Computed properties of Pd3Y2AlI2 (I-4m2)

Pd3Y2AlI2 was derived from Pd3In2AlI2 (I-4m2; itself made from Pd5AlI2 by substitution) by replacing In by Y.

How was it computed?
VASP relaxed the cell in PBE+D3(BJ), with PBE PAW potentials (Al, Y_sv, Pd, I), a 450 eV cutoff, Gaussian smearing of 0.1 eV.

Computing times, on virtual CPUs of a shared server
Method | k-points | Work | Runs | Total CPU time
PBE+D3(BJ) (VASP) | 10×10×10 | 5 cells of 8 atoms, relaxed | 34 | 1.8 h
This crystal was computed as one of a series. A total includes any relaxation, mostly from another method's geometry, and further runs for band edges, spin states, other properties or references, whose cells and meshes can differ.

A machine-learned potential finds that this structure, once disturbed, distorts and gains at least 90 meV per atom. The formation energy's elemental references include the I2 molecule. The density of states is a broadened average over interpolated bands, and can be 20% or more from the value at the Fermi level itself.

What does the calculation predict?
Property | PBE+D3(BJ)
Formation energy (eV/atom) | −0.922
Volume per atom (Å³) | 25.11
Density of states at E_F (states/eV per atom) | 0.40

It has no band gap in PBE+D3(BJ).

Where are the atoms?
The crystal is tetragonal (I-4m2). Its primitive cell in extended XYZ format, in Å:
8
Lattice="0 -3.9927 0 -3.9927 0 0 1.9964 -1.9964 -12.6007" pbc="T T T"
Al -1.996 -1.996 0
Pd -1.996 -3.993 -10.815
Pd -1.996 -3.993 -1.786
Pd 0 0 0
Y 0 -1.996 -10.056
Y 0 -1.996 -2.545
I -1.996 -1.996 -7.784
I 0 -3.993 -4.817